Crystal record: Tl2CTe (R-3m)

Tl2CTe was modelled from In2CTe (R-3m; itself made from InSb by substitution) by replacing In by Tl.

How was it computed?
The geometry is from PBE (GPAW, 550 eV cutoff) under symmetry constraints. Values from the machine-learned potential PET-OMat-S follow a separate relaxation.

Computing times, on virtual CPUs of a shared server
Method | k-points | One run
PBE (GPAW) | 11×11×11 | 4.2 min on 6 CPUs
SCAN (VASP) | 11×11×11 | not given
PET-OMat-S | n/a | under 1 s on 1 CPU
One run is the wall time to compute the 4-atom cell from scratch, at fixed geometry with those k-points, plus any analysis of its bands, orbitals and charges, which differs between methods.

A machine-learned potential finds that this structure, once disturbed, distorts and gains at least 34 meV per atom. The density of states is a broadened average over interpolated bands, and can be 20% or more from the value at the Fermi level itself. The formation energy's elemental references include diamond-cubic C. The Fermi velocity is from interpolated bands, which at times puts it 10 to 20% too low.

Where are the atoms?
The crystal is trigonal (R-3m). Its primitive cell in POSCAR format:
Tl2CTe
1.0
-1.8938 3.2801 0
1.8938 3.2801 0
1.8938 -1.0934 -7.4998
C Tl Te
1 2 1
Direct
0 0.5 0.5
0.5508 0.2246 0.3262
0.4492 0.7754 0.6738
0 0 0

What does the calculation predict?
Formation energy (eV/atom): PBE gives 1.017, PET-OMat-S gives 1.000
Volume per atom (Å³): PBE gives 23.29, PET-OMat-S gives 23.46
Bulk modulus (GPa): PET-OMat-S gives 53
Density of states at E_F (states/eV per atom): PBE gives 0.58
Mean Fermi velocity (10⁵ m/s): PBE gives 6.5

It has no band gap in PBE, and the states at the Fermi level are mainly Te p and C p.

What is known of its stability?
At 0 K, PET-OMat-S finds it unstable, with imaginary vibration in a supercell of 16 atoms (down to 40i cm⁻¹). In PBE it is unstable against its elements.